Crystal record: In4PSb3 (P-4m2)

This crystal was modelled from In4AsSb3 (P-4m2; itself made from InSb by substitution) by replacing As by P.

Method
We optimised the atoms and lattice with plane-wave PBEsol in VASP, keeping the symmetry. We then ran the hybrid PBEsol0 (VASP) on the result. For comparison we relaxed it with the machine-learned potential SevenNet-l3i5.

Computing times, on virtual CPUs of a shared server
Method | k-points | One run
PBEsol (VASP) | 9×9×3 | 5.2 min on 1 CPU
PBEsol0 (VASP) | 5×5×2 | 11 min on 12 CPUs
SevenNet-l3i5 | n/a | under 1 s on 1 CPU
One run is the wall time to compute the 8-atom cell from scratch, at fixed geometry with those k-points, plus any analysis of its bands, orbitals and charges, which differs between methods.

The formation energy's elemental references include orthorhombic P. The hardness isn't simulated, but is estimated as 0.151 times the shear modulus, by Teter's empirical rule. In tests on known covalent crystals, that was typically within 20% of the measured hardness, and at times 50% off. It leaves out the hardening of real samples by alloying, dopants and other defects.

Structure
The crystal is tetragonal (P-4m2). Its primitive cell in fractional coordinates:
a, b, c = 4.496, 4.496, 12.717 Å; α, β, γ = 90°, 90°, 90°
P 0 0 0.5
In 0.5 0 0.8684
In 0 0.5 0.6063
In 0.5 0 0.3937
In 0 0.5 0.1316
Sb 0.5 0.5 0.2625
Sb 0 0 0
Sb 0.5 0.5 0.7375

Properties
Property | Method and value
Band gap (eV) | PBEsol gives 0.00, PBEsol0 gives 0.89
Formation energy (eV/atom) | PBEsol gives −0.076, SevenNet-l3i5 gives −0.130
Volume per atom (Å³) | PBEsol gives 32.14, SevenNet-l3i5 gives 33.95
Bulk modulus (GPa) | SevenNet-l3i5 gives 41
Vickers hardness estimate (GPa) | SevenNet-l3i5 gives 2.4
Shear modulus (GPa) | SevenNet-l3i5 gives 16

It has no band gap in PBEsol. Local-orbital LDA in the program CP2K disagrees on the Vickers hardness estimate, giving 3.7 GPa. mBJ in the program VASP has no result, as it failed a test of convergence.

Stability
At 0 K, PBEsol finds no imaginary vibration at the zone centre.